Relaxed structures: ScInAl2O6

In ScInAl2O6, one Al atom in 8 (site 1 of 2) was replaced by Ge, Cd or Sn. All runs used one cell of 40 atoms, in which the atoms and the lattice relaxed.

Ge substituting for Al (site 1 of 2) in ScInAl2O6 (R3), 1 in 8, spin-polarized, relaxed in PBE (VASP):
{"group": "R3", "cell": {"a": 10.378, "c": 13.395}, "sites": [["Al", "3a", 0, 0, 0.1505], ["Al", "9b", 0.1659, 0.3336, 0.4837], ["Al", "9b", 0.1668, 0.3346, 0.9797], ["Ge", "3a", 0, 0, 0.6485], ["In", "3a", 0, 0, 0.3721], ["In", "9b", 0.1675, 0.8287, 0.7078], ["O", "9b", 0.0253, 0.8558, 0.5779], ["O", "9b", 0.0303, 0.3572, 0.5759], ["O", "9b", 0.0396, 0.6724, 0.0787], ["O", "9b", 0.0412, 0.1736, 0.0769], ["O", "9b", 0.1352, 0.4617, 0.0785], ["O", "9b", 0.1411, 0.6723, 0.5757], ["O", "9b", 0.1566, 0.0252, 0.7467], ["O", "9b", 0.1624, 0.1354, 0.2412], ["Sc", "3a", 0, 0, 0.8706], ["Sc", "9b", 0.004, 0.5007, 0.8636]]}

Cd substituting for Al (site 1 of 2) in ScInAl2O6 (R3), 1 in 8, spin-polarized, relaxed in PBE (VASP):
{"group": "R3", "cell": {"a": 10.425, "c": 13.781}, "sites": [["Al", "3a", 0, 0, 0.1501], ["Al", "9b", 0.0016, 0.5035, 0.1478], ["Al", "9b", 0.1659, 0.8317, 0.9799], ["Cd", "3a", 0, 0, 0.6401], ["In", "3a", 0, 0, 0.3649], ["In", "9b", 0.169, 0.3391, 0.6983], ["O", "9b", 0.0225, 0.3516, 0.583], ["O", "9b", 0.0292, 0.8301, 0.572], ["O", "9b", 0.0321, 0.674, 0.0758], ["O", "9b", 0.0355, 0.1732, 0.0807], ["O", "9b", 0.1442, 0.4686, 0.0829], ["O", "9b", 0.1459, 0.6667, 0.579], ["O", "9b", 0.1613, 0.1357, 0.2436], ["O", "9b", 0.1682, 0.0196, 0.7574], ["Sc", "3a", 0, 0, 0.8624], ["Sc", "9b", 0.0072, 0.5023, 0.8604]]}

Sn substituting for Al (site 1 of 2) in ScInAl2O6 (R3), 1 in 8, spin-polarized, relaxed in PBE (VASP):
{"group": "R3", "cell": {"a": 10.436, "c": 13.613}, "sites": [["Al", "3a", 0, 0, 0.151], ["Al", "9b", 0.0005, 0.5007, 0.1502], ["Al", "9b", 0.167, 0.3353, 0.9792], ["In", "3a", 0, 0, 0.3697], ["In", "9b", 0.1697, 0.8271, 0.7048], ["O", "9b", 0.0258, 0.8421, 0.5739], ["O", "9b", 0.0276, 0.353, 0.5793], ["O", "9b", 0.0367, 0.6729, 0.0772], ["O", "9b", 0.0403, 0.1726, 0.0779], ["O", "9b", 0.1379, 0.4632, 0.0802], ["O", "9b", 0.143, 0.6693, 0.5769], ["O", "9b", 0.162, 0.0224, 0.7523], ["O", "9b", 0.1621, 0.1342, 0.2414], ["Sc", "3a", 0, 0, 0.8717], ["Sc", "9b", 0.0079, 0.5023, 0.8603], ["Sn", "3a", 0, 0, 0.6467]]}
